Relaxed structures: Ta2MoRu3Si3

In Ta2MoRu3Si3, every Ta atom was replaced by Ti, V, Nb or Hf. Each began in the structure of Ta2MoRu3Si3, and the atoms and the lattice relaxed within its symmetry.

Ta2MoRu3Si3 (Amm2), relaxed in BLYP (SIESTA):
{"group": "Amm2", "cell": {"a": 3.833, "b": 10.984, "c": 6.545}, "sites": [["Mo", "2b", 0.5, 0, 0.5812], ["Ru", "2a", 0, 0, 0.2392], ["Ru", "4d", 0, 0.1294, 0.8766], ["Si", "2b", 0.5, 0, 0.9828], ["Si", "4d", 0, 0.1599, 0.5046], ["Ta", "4e", 0.5, 0.2083, 0.2172]]}

Ti2MoRu3Si3 (Amm2), unstable to distortion according to a learned potential, relaxed in PBEsol (VASP):
{"group": "Amm2", "cell": {"a": 3.56, "b": 10.843, "c": 6.498}, "sites": [["Mo", "2b", 0.5, 0, 0.582], ["Ru", "2a", 0, 0, 0.2404], ["Ru", "4d", 0, 0.1284, 0.8766], ["Si", "2b", 0.5, 0, 0.9837], ["Si", "4d", 0, 0.1638, 0.5057], ["Ti", "4e", 0.5, 0.204, 0.2146]]}

Ti2MoRu3Si3 (Amm2), unstable to distortion according to a learned potential, relaxed in BLYP (SIESTA):
{"group": "Amm2", "cell": {"a": 3.663, "b": 11.075, "c": 6.679}, "sites": [["Mo", "2b", 0.5, 0, 0.5786], ["Ru", "2a", 0, 0, 0.2392], ["Ru", "4d", 0, 0.1306, 0.8771], ["Si", "2b", 0.5, 0, 0.9778], ["Si", "4d", 0, 0.1631, 0.5079], ["Ti", "4e", 0.5, 0.2025, 0.2172]]}

V2MoRu3Si3 (Amm2), unstable to distortion according to a learned potential, relaxed in PBEsol (VASP):
{"group": "Amm2", "cell": {"a": 3.621, "b": 10.7, "c": 6.263}, "sites": [["Mo", "2b", 0.5, 0, 0.5834], ["Ru", "2a", 0, 0, 0.2454], ["Ru", "4d", 0, 0.1271, 0.8741], ["Si", "2b", 0.5, 0, 0.9991], ["Si", "4d", 0, 0.1671, 0.4992], ["V", "4e", 0.5, 0.2095, 0.2127]]}

V2MoRu3Si3 (Amm2), unstable to distortion according to a learned potential, relaxed in BLYP (SIESTA):
{"group": "Amm2", "cell": {"a": 3.722, "b": 10.941, "c": 6.441}, "sites": [["Mo", "2b", 0.5, 0, 0.5834], ["Ru", "2a", 0, 0, 0.2447], ["Ru", "4d", 0, 0.1293, 0.873], ["Si", "2b", 0.5, 0, 0.9973], ["Si", "4d", 0, 0.166, 0.4994], ["V", "4e", 0.5, 0.2096, 0.2149]]}

Nb2MoRu3Si3 (Amm2), relaxed in PBEsol (VASP):
{"group": "Amm2", "cell": {"a": 3.736, "b": 10.783, "c": 6.37}, "sites": [["Mo", "2b", 0.5, 0, 0.5811], ["Nb", "4e", 0.5, 0.2085, 0.2141], ["Ru", "2a", 0, 0, 0.2408], ["Ru", "4d", 0, 0.126, 0.8777], ["Si", "2b", 0.5, 0, 0.9862], ["Si", "4d", 0, 0.1613, 0.5041]]}

Nb2MoRu3Si3 (Amm2), relaxed in BLYP (SIESTA):
{"group": "Amm2", "cell": {"a": 3.839, "b": 11.039, "c": 6.543}, "sites": [["Mo", "2b", 0.5, 0, 0.5791], ["Nb", "4e", 0.5, 0.207, 0.2157], ["Ru", "2a", 0, 0, 0.2411], ["Ru", "4d", 0, 0.1278, 0.8778], ["Si", "2b", 0.5, 0, 0.9818], ["Si", "4d", 0, 0.161, 0.5056]]}

Hf2MoRu3Si3 (Amm2), unstable to distortion according to a learned potential, relaxed in BLYP (SIESTA):
{"group": "Amm2", "cell": {"a": 3.766, "b": 11.169, "c": 6.82}, "sites": [["Hf", "4e", 0.5, 0.2002, 0.2182], ["Mo", "2b", 0.5, 0, 0.5788], ["Ru", "2a", 0, 0, 0.2364], ["Ru", "4d", 0, 0.1294, 0.8799], ["Si", "2b", 0.5, 0, 0.9636], ["Si", "4d", 0, 0.1587, 0.5124]]}

V2MoRu3Si3 (Amm2), held on the lattice of Ta2MoRu3Si3, relaxed in r2SCAN (VASP):
{"group": "Amm2", "cell": {"a": 3.755, "b": 10.771, "c": 6.406}, "sites": [["Mo", "2b", 0.5, 0, 0.5834], ["Ru", "2a", 0, 0, 0.2429], ["Ru", "4d", 0, 0.1282, 0.8724], ["Si", "2b", 0.5, 0, 0.9966], ["Si", "4d", 0, 0.1656, 0.4994], ["V", "4e", 0.5, 0.2108, 0.2168]]}

V2MoRu3Si3 (Amm2), held on the lattice of Ta2MoRu3Si3, relaxed in PBEsol (VASP):
{"group": "Amm2", "cell": {"a": 3.744, "b": 10.731, "c": 6.373}, "sites": [["Mo", "2b", 0.5, 0, 0.5839], ["Ru", "2a", 0, 0, 0.2431], ["Ru", "4d", 0, 0.127, 0.8728], ["Si", "2b", 0.5, 0, 0.9985], ["Si", "4d", 0, 0.1659, 0.4991], ["V", "4e", 0.5, 0.2112, 0.2154]]}

V2MoRu3Si3 (Amm2), held on the lattice of Ta2MoRu3Si3, relaxed in BLYP (SIESTA):
{"group": "Amm2", "cell": {"a": 3.833, "b": 10.984, "c": 6.544}, "sites": [["Mo", "2b", 0.5, 0, 0.586], ["Ru", "2a", 0, 0, 0.2426], ["Ru", "4d", 0, 0.1294, 0.8703], ["Si", "2b", 0.5, 0, 0.999], ["Si", "4d", 0, 0.1647, 0.4977], ["V", "4e", 0.5, 0.2125, 0.2182]]}
